Relaxed structures: Nb2Rh3Ni3

One point defect at a time was put into Nb2Rh3Ni3: Rh-on-Ni antisite (next to 4 Nb, 2 Ni and 6 Rh); O interstitial. The perfect cell has 32 atoms. Its lattice was held, and the atoms relaxed.

A neutral Rh-on-Ni antisite (next to 4 Nb, 2 Ni and 6 Rh) in Nb2Rh3Ni3 (Pmmm), 32-atom cell, relaxed in r2SCAN:
{"group": "Fmm2", "cell": {"a": 7.606, "b": 15.169, "c": 14.781}, "sites": [["Nb", "16e", 0.2483, 0.1255, 0.4988], ["Nb", "16e", 0.2494, 0.1251, 0.2513], ["Ni", "4a", 0, 0, 0.2507], ["Ni", "4a", 0, 0, 0.4985], ["Ni", "4a", 0, 0, 0.7524], ["Ni", "8c", 0, 0.1254, 0.3748], ["Ni", "8c", 0, 0.1258, 0.8737], ["Ni", "8c", 0, 0.2494, 0.9984], ["Ni", "8c", 0, 0.2495, 0.752], ["Rh", "4a", 0, 0, 0.9971], ["Rh", "8b", 0.25, 0.25, 0.1248], ["Rh", "8b", 0.25, 0.25, 0.3753], ["Rh", "8c", 0, 0.1254, 0.6252], ["Rh", "8c", 0, 0.1258, 0.1267], ["Rh", "8d", 0.245, 0, 0.3727], ["Rh", "8d", 0.2472, 0, 0.6269]]}

A neutral Rh-on-Ni antisite (next to 4 Nb, 2 Ni and 6 Rh) in Nb2Rh3Ni3 (Pmmm), 32-atom cell, relaxed in PBEsol:
{"group": "Fmm2", "cell": {"a": 7.563, "b": 15.086, "c": 14.736}, "sites": [["Nb", "16e", 0.2483, 0.1256, 0.7513], ["Nb", "16e", 0.2494, 0.125, 0.9986], ["Ni", "4a", 0, 0, 0.4977], ["Ni", "4a", 0, 0, 0.7514], ["Ni", "4a", 0, 0, 0.9994], ["Ni", "8c", 0, 0.1254, 0.8752], ["Ni", "8c", 0, 0.1257, 0.3762], ["Ni", "8c", 0, 0.2495, 0.2514], ["Ni", "8c", 0, 0.2496, 0.4981], ["Rh", "4a", 0, 0, 0.2528], ["Rh", "8b", 0.25, 0.25, 0.1251], ["Rh", "8b", 0.25, 0.25, 0.3748], ["Rh", "8c", 0, 0.1254, 0.6247], ["Rh", "8c", 0, 0.1258, 0.1234], ["Rh", "8d", 0.2451, 0, 0.8771], ["Rh", "8d", 0.2472, 0, 0.6233]]}

A neutral Rh-on-Ni antisite (next to 4 Nb, 2 Ni and 6 Rh) in Nb2Rh3Ni3 (Pmmm), 32-atom cell, relaxed in r2SCAN+rVV10:
{"group": "Fmm2", "cell": {"a": 7.583, "b": 15.124, "c": 14.741}, "sites": [["Nb", "16e", 0.2483, 0.1255, 0.7513], ["Nb", "16e", 0.2494, 0.1251, 0.9987], ["Ni", "4a", 0, 0, 0.4975], ["Ni", "4a", 0, 0, 0.7515], ["Ni", "4a", 0, 0, 0.9993], ["Ni", "8c", 0, 0.1254, 0.8752], ["Ni", "8c", 0, 0.1258, 0.3764], ["Ni", "8c", 0, 0.2494, 0.2516], ["Ni", "8c", 0, 0.2496, 0.4979], ["Rh", "4a", 0, 0, 0.2529], ["Rh", "8b", 0.25, 0.25, 0.1252], ["Rh", "8b", 0.25, 0.25, 0.3747], ["Rh", "8c", 0, 0.1254, 0.6248], ["Rh", "8c", 0, 0.1258, 0.1233], ["Rh", "8d", 0.245, 0, 0.8773], ["Rh", "8d", 0.2472, 0, 0.6231]]}

A neutral O interstitial in Nb2Rh3Ni3 (Pmmm), 32-atom cell, relaxed in r2SCAN:
{"group": "Fmmm", "cell": {"a": 7.606, "b": 14.781, "c": 15.169}, "sites": [["Nb", "32p", 0.2433, 0.1285, 0.3728], ["Ni", "8h", 0, 0.1289, 0.5], ["Ni", "8h", 0, 0.1333, 0], ["Ni", "16m", 0, 0.1271, 0.2501], ["Ni", "16m", 0, 0.249, 0.1249], ["O", "4a", 0, 0, 0], ["Rh", "8d", 0.25, 0, 0.25], ["Rh", "8e", 0.25, 0.25, 0], ["Rh", "8f", 0.25, 0.25, 0.25], ["Rh", "8g", 0.2353, 0, 0.5], ["Rh", "8i", 0, 0, 0.1324], ["Rh", "8i", 0, 0, 0.375]]}

A neutral O interstitial in Nb2Rh3Ni3 (Pmmm), 32-atom cell, relaxed in PBEsol:
{"group": "Fmmm", "cell": {"a": 7.563, "b": 14.736, "c": 15.086}, "sites": [["Nb", "32p", 0.244, 0.1285, 0.3729], ["Ni", "8h", 0, 0.1287, 0.5], ["Ni", "8h", 0, 0.1337, 0], ["Ni", "16m", 0, 0.1271, 0.2501], ["Ni", "16m", 0, 0.2492, 0.125], ["O", "4a", 0, 0, 0], ["Rh", "8d", 0.25, 0, 0.25], ["Rh", "8e", 0.25, 0.25, 0], ["Rh", "8f", 0.25, 0.25, 0.25], ["Rh", "8g", 0.235, 0, 0.5], ["Rh", "8i", 0, 0, 0.1325], ["Rh", "8i", 0, 0, 0.3748]]}

A neutral O interstitial in Nb2Rh3Ni3 (Pmmm), 32-atom cell, relaxed in r2SCAN+rVV10:
{"group": "Fmmm", "cell": {"a": 7.583, "b": 14.741, "c": 15.124}, "sites": [["Nb", "32p", 0.2435, 0.1285, 0.3728], ["Ni", "8h", 0, 0.1289, 0.5], ["Ni", "8h", 0, 0.1333, 0], ["Ni", "16m", 0, 0.1272, 0.2501], ["Ni", "16m", 0, 0.249, 0.125], ["O", "4a", 0, 0, 0], ["Rh", "8d", 0.25, 0, 0.25], ["Rh", "8e", 0.25, 0.25, 0], ["Rh", "8f", 0.25, 0.25, 0.25], ["Rh", "8g", 0.2351, 0, 0.5], ["Rh", "8i", 0, 0, 0.1325], ["Rh", "8i", 0, 0, 0.3749]]}
